Crystal record: Ag3Bi2SbO6 (P-3m1)

Ag3Bi2SbO6 was built from Ag3Bi2SbS6 (P3m1; itself made from AgBiS2 by substitution) by replacing S by O.

Method
r2SCAN: meta-GGA DFT (VASP), gave the structure
PBE: plane-wave DFT (VASP), relaxed for itself
SevenNet-l3i5: machine-learned potential, relaxed for itself

Computing times, on virtual CPUs of a shared server
Method | k-points | One run
r2SCAN (VASP) | 10×10×2 | 3.5 min on 4 CPUs
PBE (VASP) | 10×10×2 | 3.5 min on 1 CPU
SevenNet-l3i5 | n/a | under 1 s on 1 CPU
One run is the wall time to compute the 12-atom cell from scratch, at fixed geometry with those k-points, plus any analysis of its bands, orbitals and charges, which differs between methods.

A machine-learned potential finds that this structure, once disturbed, distorts and gains at least 179 meV per atom. The density of states is a broadened average over interpolated bands, and can be 20% or more from the value at the Fermi level itself.

Properties
Method | Formation energy (eV/atom) | Volume per atom (Å³) | Density of states within 0.4 eV of E_F (states/eV per atom)
r2SCAN | −0.652 | 15.13 | 0.09
PBE | −0.587 | 15.64 | 0.12
SevenNet-l3i5 | −0.616 | 15.84 | n/a

It has no band gap in r2SCAN.

Stability
At 0 K, SevenNet-l3i5 finds it unstable, with imaginary vibration at the zone centre (down to 196i cm⁻¹).

Structure
The crystal is trigonal (P-3m1). Its primitive cell in extended XYZ format, in Å:
12
Lattice="3.5476 0 0 -1.7738 3.0723 0 0 0 16.6594" pbc="T T T"
O 1.774 1.024 9.557
O 0 0 12.655
O 0 2.048 15.188
O 0 0 3.921
O 1.774 1.024 1.632
O 0 2.048 7.024
Ag 0 2.048 11.106
Ag 1.774 1.024 5.482
Ag 0 0 0.071
Sb 0 2.048 2.777
Bi 1.774 1.024 13.917
Bi 0 0 8.295